Relaxed structures: IrCo4Al5

In IrCo4Al5, every Co atom was replaced by Ti, Cu, Mo or Pt. Each began in the structure of IrCo4Al5, and the atoms and the lattice relaxed within its symmetry.

IrCo4Al5 (P4/mmm), relaxed in r2SCAN (our DFT code):
{"group": "P4/mmm", "cell": {"a": 2.87, "c": 14.251}, "sites": [["Al", "1d", 0.5, 0.5, 0.5], ["Al", "2h", 0.5, 0.5, 0.1093], ["Al", "2h", 0.5, 0.5, 0.3043], ["Co", "2g", 0, 0, 0.2063], ["Co", "2g", 0, 0, 0.402], ["Ir", "1a", 0, 0, 0]]}

IrCo4Al5 (P4/mmm), relaxed in PBEsol (our DFT code):
{"group": "P4/mmm", "cell": {"a": 2.868, "c": 14.238}, "sites": [["Al", "1d", 0.5, 0.5, 0.5], ["Al", "2h", 0.5, 0.5, 0.1095], ["Al", "2h", 0.5, 0.5, 0.3043], ["Co", "2g", 0, 0, 0.2064], ["Co", "2g", 0, 0, 0.4021], ["Ir", "1a", 0, 0, 0]]}

IrCo4Al5 (P4/mmm), relaxed in LDA (VASP):
{"group": "P4/mmm", "cell": {"a": 2.848, "c": 14.128}, "sites": [["Al", "1d", 0.5, 0.5, 0.5], ["Al", "2h", 0.5, 0.5, 0.1103], ["Al", "2h", 0.5, 0.5, 0.3047], ["Co", "2g", 0, 0, 0.207], ["Co", "2g", 0, 0, 0.4023], ["Ir", "1a", 0, 0, 0]]}

IrCo4Al5 (P4/mmm), relaxed in vdW-DF3-opt1 (Quantum ESPRESSO):
{"group": "P4/mmm", "cell": {"a": 2.87, "c": 14.24}, "sites": [["Al", "1d", 0.5, 0.5, 0.5], ["Al", "2h", 0.5, 0.5, 0.1099], ["Al", "2h", 0.5, 0.5, 0.3045], ["Co", "2g", 0, 0, 0.2067], ["Co", "2g", 0, 0, 0.4022], ["Ir", "1a", 0, 0, 0]]}

IrCo4Al5 (P4/mmm), relaxed in r2SCAN+rVV10 (our DFT code):
{"group": "P4/mmm", "cell": {"a": 2.864, "c": 14.222}, "sites": [["Al", "1d", 0.5, 0.5, 0.5], ["Al", "2h", 0.5, 0.5, 0.1094], ["Al", "2h", 0.5, 0.5, 0.3043], ["Co", "2g", 0, 0, 0.2063], ["Co", "2g", 0, 0, 0.402], ["Ir", "1a", 0, 0, 0]]}

IrCo4Al5 (P4/mmm), relaxed in HSEsol (our DFT code):
{"group": "P4/mmm", "cell": {"a": 2.837, "c": 14.113}, "sites": [["Al", "1d", 0.5, 0.5, 0.5], ["Al", "2h", 0.5, 0.5, 0.1097], ["Al", "2h", 0.5, 0.5, 0.3046], ["Co", "2g", 0, 0, 0.2063], ["Co", "2g", 0, 0, 0.402], ["Ir", "1a", 0, 0, 0]]}

IrCo4Al5 (P4/mmm), relaxed in HSE06 (our DFT code):
{"group": "P4/mmm", "cell": {"a": 2.856, "c": 14.207}, "sites": [["Al", "1d", 0.5, 0.5, 0.5], ["Al", "2h", 0.5, 0.5, 0.1093], ["Al", "2h", 0.5, 0.5, 0.3045], ["Co", "2g", 0, 0, 0.2061], ["Co", "2g", 0, 0, 0.4019], ["Ir", "1a", 0, 0, 0]]}

IrCo4Al5 (P4/mmm), relaxed in BLYP (SIESTA):
{"group": "P4/mmm", "cell": {"a": 2.935, "c": 14.546}, "sites": [["Al", "1d", 0.5, 0.5, 0.5], ["Al", "2h", 0.5, 0.5, 0.1095], ["Al", "2h", 0.5, 0.5, 0.3043], ["Co", "2g", 0, 0, 0.2065], ["Co", "2g", 0, 0, 0.4021], ["Ir", "1a", 0, 0, 0]]}

IrTi4Al5 (P4/mmm), relaxed in vdW-DF3-opt1 (Quantum ESPRESSO):
{"group": "P4/mmm", "cell": {"a": 2.842, "c": 19.159}, "sites": [["Al", "1d", 0.5, 0.5, 0.5], ["Al", "2h", 0.5, 0.5, 0.0836], ["Al", "2h", 0.5, 0.5, 0.2916], ["Ir", "1a", 0, 0, 0], ["Ti", "2g", 0, 0, 0.188], ["Ti", "2g", 0, 0, 0.3962]]}

IrTi4Al5 (P4/mmm), relaxed in r2SCAN+rVV10 (our DFT code):
{"group": "P4/mmm", "cell": {"a": 2.847, "c": 19.224}, "sites": [["Al", "1d", 0.5, 0.5, 0.5], ["Al", "2h", 0.5, 0.5, 0.0824], ["Al", "2h", 0.5, 0.5, 0.2908], ["Ir", "1a", 0, 0, 0], ["Ti", "2g", 0, 0, 0.1866], ["Ti", "2g", 0, 0, 0.3958]]}

IrTi4Al5 (P4/mmm), relaxed in HSEsol (our DFT code):
{"group": "P4/mmm", "cell": {"a": 2.826, "c": 19.184}, "sites": [["Al", "1d", 0.5, 0.5, 0.5], ["Al", "2h", 0.5, 0.5, 0.0823], ["Al", "2h", 0.5, 0.5, 0.2907], ["Ir", "1a", 0, 0, 0], ["Ti", "2g", 0, 0, 0.1859], ["Ti", "2g", 0, 0, 0.3963]]}

IrTi4Al5 (P4/mmm), relaxed in HSE06 (our DFT code):
{"group": "P4/mmm", "cell": {"a": 2.845, "c": 19.318}, "sites": [["Al", "1d", 0.5, 0.5, 0.5], ["Al", "2h", 0.5, 0.5, 0.082], ["Al", "2h", 0.5, 0.5, 0.2906], ["Ir", "1a", 0, 0, 0], ["Ti", "2g", 0, 0, 0.1856], ["Ti", "2g", 0, 0, 0.3963]]}

IrCu4Al5 (P4/mmm), unstable to distortion according to a learned potential, relaxed in PBEsol (our DFT code):
{"group": "P4/mmm", "cell": {"a": 2.927, "c": 15.216}, "sites": [["Al", "1d", 0.5, 0.5, 0.5], ["Al", "2h", 0.5, 0.5, 0.1013], ["Al", "2h", 0.5, 0.5, 0.2991], ["Cu", "2g", 0, 0, 0.2023], ["Cu", "2g", 0, 0, 0.3995], ["Ir", "1a", 0, 0, 0]]}

IrCu4Al5 (P4/mmm), unstable to distortion according to a learned potential, relaxed in vdW-DF3-opt1 (Quantum ESPRESSO):
{"group": "P4/mmm", "cell": {"a": 2.934, "c": 15.194}, "sites": [["Al", "1d", 0.5, 0.5, 0.5], ["Al", "2h", 0.5, 0.5, 0.1016], ["Al", "2h", 0.5, 0.5, 0.2993], ["Cu", "2g", 0, 0, 0.2025], ["Cu", "2g", 0, 0, 0.3997], ["Ir", "1a", 0, 0, 0]]}

IrCu4Al5 (P4/mmm), unstable to distortion according to a learned potential, relaxed in r2SCAN+rVV10 (our DFT code):
{"group": "P4/mmm", "cell": {"a": 2.914, "c": 15.287}, "sites": [["Al", "1d", 0.5, 0.5, 0.5], ["Al", "2h", 0.5, 0.5, 0.1011], ["Al", "2h", 0.5, 0.5, 0.2987], ["Cu", "2g", 0, 0, 0.2022], ["Cu", "2g", 0, 0, 0.399], ["Ir", "1a", 0, 0, 0]]}

IrCu4Al5 (P4/mmm), unstable to distortion according to a learned potential, relaxed in HSEsol (our DFT code):
{"group": "P4/mmm", "cell": {"a": 2.907, "c": 15.37}, "sites": [["Al", "1d", 0.5, 0.5, 0.5], ["Al", "2h", 0.5, 0.5, 0.0996], ["Al", "2h", 0.5, 0.5, 0.2975], ["Cu", "2g", 0, 0, 0.2012], ["Cu", "2g", 0, 0, 0.3981], ["Ir", "1a", 0, 0, 0]]}

IrCu4Al5 (P4/mmm), unstable to distortion according to a learned potential, relaxed in HSE06 (our DFT code):
{"group": "P4/mmm", "cell": {"a": 2.926, "c": 15.537}, "sites": [["Al", "1d", 0.5, 0.5, 0.5], ["Al", "2h", 0.5, 0.5, 0.0989], ["Al", "2h", 0.5, 0.5, 0.297], ["Cu", "2g", 0, 0, 0.2008], ["Cu", "2g", 0, 0, 0.3979], ["Ir", "1a", 0, 0, 0]]}

IrMo4Al5 (P4/mmm), unstable to distortion according to a learned potential, relaxed in PBEsol (our DFT code):
{"group": "P4/mmm", "cell": {"a": 2.717, "c": 20.004}, "sites": [["Al", "1d", 0.5, 0.5, 0.5], ["Al", "2h", 0.5, 0.5, 0.0867], ["Al", "2h", 0.5, 0.5, 0.2941], ["Ir", "1a", 0, 0, 0], ["Mo", "2g", 0, 0, 0.1912], ["Mo", "2g", 0, 0, 0.3967]]}

IrMo4Al5 (P4/mmm), unstable to distortion according to a learned potential, relaxed in vdW-DF3-opt1 (Quantum ESPRESSO):
{"group": "P4/mmm", "cell": {"a": 2.724, "c": 20.016}, "sites": [["Al", "1d", 0.5, 0.5, 0.5], ["Al", "2h", 0.5, 0.5, 0.0868], ["Al", "2h", 0.5, 0.5, 0.2941], ["Ir", "1a", 0, 0, 0], ["Mo", "2g", 0, 0, 0.1912], ["Mo", "2g", 0, 0, 0.3967]]}

IrMo4Al5 (P4/mmm), unstable to distortion according to a learned potential, relaxed in r2SCAN+rVV10 (our DFT code):
{"group": "P4/mmm", "cell": {"a": 2.727, "c": 19.988}, "sites": [["Al", "1d", 0.5, 0.5, 0.5], ["Al", "2h", 0.5, 0.5, 0.0858], ["Al", "2h", 0.5, 0.5, 0.2937], ["Ir", "1a", 0, 0, 0], ["Mo", "2g", 0, 0, 0.1906], ["Mo", "2g", 0, 0, 0.3965]]}

IrMo4Al5 (P4/mmm), unstable to distortion according to a learned potential, relaxed in HSEsol (our DFT code):
{"group": "P4/mmm", "cell": {"a": 2.708, "c": 19.913}, "sites": [["Al", "1d", 0.5, 0.5, 0.5], ["Al", "2h", 0.5, 0.5, 0.0849], ["Al", "2h", 0.5, 0.5, 0.2931], ["Ir", "1a", 0, 0, 0], ["Mo", "2g", 0, 0, 0.1902], ["Mo", "2g", 0, 0, 0.3963]]}

IrMo4Al5 (P4/mmm), unstable to distortion according to a learned potential, relaxed in HSE06 (our DFT code):
{"group": "P4/mmm", "cell": {"a": 2.725, "c": 19.99}, "sites": [["Al", "1d", 0.5, 0.5, 0.5], ["Al", "2h", 0.5, 0.5, 0.0847], ["Al", "2h", 0.5, 0.5, 0.2931], ["Ir", "1a", 0, 0, 0], ["Mo", "2g", 0, 0, 0.1901], ["Mo", "2g", 0, 0, 0.3963]]}

IrPt4Al5 (P4/mmm), unstable to distortion according to a learned potential, relaxed in PBEsol (our DFT code):
{"group": "P4/mmm", "cell": {"a": 2.924, "c": 16.541}, "sites": [["Al", "1d", 0.5, 0.5, 0.5], ["Al", "2h", 0.5, 0.5, 0.0954], ["Al", "2h", 0.5, 0.5, 0.2985], ["Ir", "1a", 0, 0, 0], ["Pt", "2g", 0, 0, 0.1971], ["Pt", "2g", 0, 0, 0.3998]]}

IrPt4Al5 (P4/mmm), unstable to distortion according to a learned potential, relaxed in LDA (VASP):
{"group": "P4/mmm", "cell": {"a": 2.915, "c": 16.407}, "sites": [["Al", "1d", 0.5, 0.5, 0.5], ["Al", "2h", 0.5, 0.5, 0.0956], ["Al", "2h", 0.5, 0.5, 0.2986], ["Ir", "1a", 0, 0, 0], ["Pt", "2g", 0, 0, 0.197], ["Pt", "2g", 0, 0, 0.4]]}

IrPt4Al5 (P4/mmm), unstable to distortion according to a learned potential, relaxed in vdW-DF3-opt1 (Quantum ESPRESSO):
{"group": "P4/mmm", "cell": {"a": 2.947, "c": 16.405}, "sites": [["Al", "1d", 0.5, 0.5, 0.5], ["Al", "2h", 0.5, 0.5, 0.0959], ["Al", "2h", 0.5, 0.5, 0.2986], ["Ir", "1a", 0, 0, 0], ["Pt", "2g", 0, 0, 0.1971], ["Pt", "2g", 0, 0, 0.4]]}

IrPt4Al5 (P4/mmm), unstable to distortion according to a learned potential, relaxed in r2SCAN+rVV10 (our DFT code):
{"group": "P4/mmm", "cell": {"a": 2.924, "c": 16.512}, "sites": [["Al", "1d", 0.5, 0.5, 0.5], ["Al", "2h", 0.5, 0.5, 0.0952], ["Al", "2h", 0.5, 0.5, 0.2984], ["Ir", "1a", 0, 0, 0], ["Pt", "2g", 0, 0, 0.1968], ["Pt", "2g", 0, 0, 0.3999]]}

IrPt4Al5 (P4/mmm), unstable to distortion according to a learned potential, relaxed in HSEsol (our DFT code):
{"group": "P4/mmm", "cell": {"a": 2.899, "c": 16.579}, "sites": [["Al", "1d", 0.5, 0.5, 0.5], ["Al", "2h", 0.5, 0.5, 0.0945], ["Al", "2h", 0.5, 0.5, 0.2984], ["Ir", "1a", 0, 0, 0], ["Pt", "2g", 0, 0, 0.1968], ["Pt", "2g", 0, 0, 0.3999]]}

IrPt4Al5 (P4/mmm), unstable to distortion according to a learned potential, relaxed in HSE06 (our DFT code):
{"group": "P4/mmm", "cell": {"a": 2.923, "c": 16.588}, "sites": [["Al", "1d", 0.5, 0.5, 0.5], ["Al", "2h", 0.5, 0.5, 0.0946], ["Al", "2h", 0.5, 0.5, 0.2984], ["Ir", "1a", 0, 0, 0], ["Pt", "2g", 0, 0, 0.1967], ["Pt", "2g", 0, 0, 0.4]]}

IrPt4Al5 (P4/mmm), unstable to distortion according to a learned potential, relaxed in BLYP (SIESTA):
{"group": "P4/mmm", "cell": {"a": 3.069, "c": 16.213}, "sites": [["Al", "1d", 0.5, 0.5, 0.5], ["Al", "2h", 0.5, 0.5, 0.0968], ["Al", "2h", 0.5, 0.5, 0.2985], ["Ir", "1a", 0, 0, 0], ["Pt", "2g", 0, 0, 0.1975], ["Pt", "2g", 0, 0, 0.3996]]}

IrPt4Al5 (P4/mmm), held on the lattice of IrCo4Al5, relaxed in r2SCAN (our DFT code):
{"group": "P4/mmm", "cell": {"a": 2.87, "c": 14.251}, "sites": [["Al", "1d", 0.5, 0.5, 0.5], ["Al", "2h", 0.5, 0.5, 0.0987], ["Al", "2h", 0.5, 0.5, 0.2987], ["Ir", "1a", 0, 0, 0], ["Pt", "2g", 0, 0, 0.1977], ["Pt", "2g", 0, 0, 0.3984]]}

IrPt4Al5 (P4/mmm), held on the lattice of IrCo4Al5, relaxed in PBEsol (our DFT code):
{"group": "P4/mmm", "cell": {"a": 2.868, "c": 14.238}, "sites": [["Al", "1d", 0.5, 0.5, 0.5], ["Al", "2h", 0.5, 0.5, 0.0987], ["Al", "2h", 0.5, 0.5, 0.2987], ["Ir", "1a", 0, 0, 0], ["Pt", "2g", 0, 0, 0.1977], ["Pt", "2g", 0, 0, 0.3985]]}

IrPt4Al5 (P4/mmm), held on the lattice of IrCo4Al5, relaxed in vdW-DF3-opt1 (Quantum ESPRESSO):
{"group": "P4/mmm", "cell": {"a": 2.87, "c": 14.241}, "sites": [["Al", "1d", 0.5, 0.5, 0.5], ["Al", "2h", 0.5, 0.5, 0.0988], ["Al", "2h", 0.5, 0.5, 0.2988], ["Ir", "1a", 0, 0, 0], ["Pt", "2g", 0, 0, 0.1978], ["Pt", "2g", 0, 0, 0.3986]]}

IrPt4Al5 (P4/mmm), held on the lattice of IrCo4Al5, relaxed in r2SCAN+rVV10 (our DFT code):
{"group": "P4/mmm", "cell": {"a": 2.864, "c": 14.222}, "sites": [["Al", "1d", 0.5, 0.5, 0.5], ["Al", "2h", 0.5, 0.5, 0.0987], ["Al", "2h", 0.5, 0.5, 0.2987], ["Ir", "1a", 0, 0, 0], ["Pt", "2g", 0, 0, 0.1977], ["Pt", "2g", 0, 0, 0.3985]]}

IrPt4Al5 (P4/mmm), held on the lattice of IrCo4Al5, relaxed in HSEsol (our DFT code):
{"group": "P4/mmm", "cell": {"a": 2.837, "c": 14.115}, "sites": [["Al", "1d", 0.5, 0.5, 0.5], ["Al", "2h", 0.5, 0.5, 0.0987], ["Al", "2h", 0.5, 0.5, 0.2984], ["Ir", "1a", 0, 0, 0], ["Pt", "2g", 0, 0, 0.1969], ["Pt", "2g", 0, 0, 0.3976]]}

IrPt4Al5 (P4/mmm), held on the lattice of IrCo4Al5, relaxed in HSE06 (our DFT code):
{"group": "P4/mmm", "cell": {"a": 2.857, "c": 14.201}, "sites": [["Al", "1d", 0.5, 0.5, 0.5], ["Al", "2h", 0.5, 0.5, 0.0986], ["Al", "2h", 0.5, 0.5, 0.2983], ["Ir", "1a", 0, 0, 0], ["Pt", "2g", 0, 0, 0.1969], ["Pt", "2g", 0, 0, 0.3976]]}
